Relaxed structures: InGa2Sb2As

In InGa2Sb2As at 6 GPa, every Ga atom was replaced by B or Al. Each began in the structure of InGa2Sb2As, and the atoms and the lattice relaxed at 6 GPa within its symmetry.

InGa2Sb2As (P3m1), at 6 GPa, relaxed in LDA (CP2K):
{"group": "P3m1", "cell": {"a": 4.162, "c": 10.178}, "sites": [["As", "1b", "1/3", "2/3", 0.0949], ["Ga", "1b", "1/3", "2/3", 0.3281], ["Ga", "1c", "2/3", "1/3", 0.6609], ["In", "1a", 0, 0, 0.0108], ["Sb", "1a", 0, 0, 0.7443], ["Sb", "1c", "2/3", "1/3", 0.4108]]}

InB2Sb2As (P3m1), at 6 GPa, relaxed in r2SCAN (VASP):
{"group": "P3m1", "cell": {"a": 3.799, "c": 9.626}, "sites": [["As", "1b", "1/3", "2/3", 0.1277], ["B", "1b", "1/3", "2/3", 0.3397], ["B", "1c", "2/3", "1/3", 0.646], ["In", "1a", 0, 0, 0.0047], ["Sb", "1a", 0, 0, 0.7195], ["Sb", "1c", "2/3", "1/3", 0.4124]]}

InB2Sb2As (P3m1), at 6 GPa, relaxed in PBEsol (GPAW):
{"group": "P3m1", "cell": {"a": 3.753, "c": 9.6}, "sites": [["As", "1b", "1/3", "2/3", 0.1294], ["B", "1b", "1/3", "2/3", 0.3411], ["B", "1c", "2/3", "1/3", 0.6459], ["In", "1a", 0, 0, 0.0018], ["Sb", "1a", 0, 0, 0.7184], ["Sb", "1c", "2/3", "1/3", 0.4134]]}

InB2Sb2As (P3m1), at 6 GPa, relaxed in LDA (CP2K):
{"group": "P3m1", "cell": {"a": 3.743, "c": 9.537}, "sites": [["As", "1b", "1/3", "2/3", 0.1291], ["B", "1b", "1/3", "2/3", 0.3407], ["B", "1c", "2/3", "1/3", 0.6459], ["In", "1a", 0, 0, 0.0026], ["Sb", "1a", 0, 0, 0.7186], ["Sb", "1c", "2/3", "1/3", 0.413]]}

InAl2Sb2As (P3m1), at 6 GPa, relaxed in r2SCAN (VASP):
{"group": "P3m1", "cell": {"a": 4.23, "c": 10.331}, "sites": [["Al", "1b", "1/3", "2/3", 0.3255], ["Al", "1c", "2/3", "1/3", 0.662], ["As", "1b", "1/3", "2/3", 0.0941], ["In", "1a", 0, 0, 0.0119], ["Sb", "1a", 0, 0, 0.746], ["Sb", "1c", "2/3", "1/3", 0.4105]]}

InAl2Sb2As (P3m1), at 6 GPa, relaxed in PBEsol (GPAW):
{"group": "P3m1", "cell": {"a": 4.207, "c": 10.271}, "sites": [["Al", "1b", "1/3", "2/3", 0.326], ["Al", "1c", "2/3", "1/3", 0.6623], ["As", "1b", "1/3", "2/3", 0.0932], ["In", "1a", 0, 0, 0.0115], ["Sb", "1a", 0, 0, 0.7463], ["Sb", "1c", "2/3", "1/3", 0.4107]]}

InAl2Sb2As (P3m1), at 6 GPa, relaxed in LDA (CP2K):
{"group": "P3m1", "cell": {"a": 4.179, "c": 10.206}, "sites": [["Al", "1b", "1/3", "2/3", 0.3264], ["Al", "1c", "2/3", "1/3", 0.6621], ["As", "1b", "1/3", "2/3", 0.0942], ["In", "1a", 0, 0, 0.0112], ["Sb", "1a", 0, 0, 0.7454], ["Sb", "1c", "2/3", "1/3", 0.4107]]}
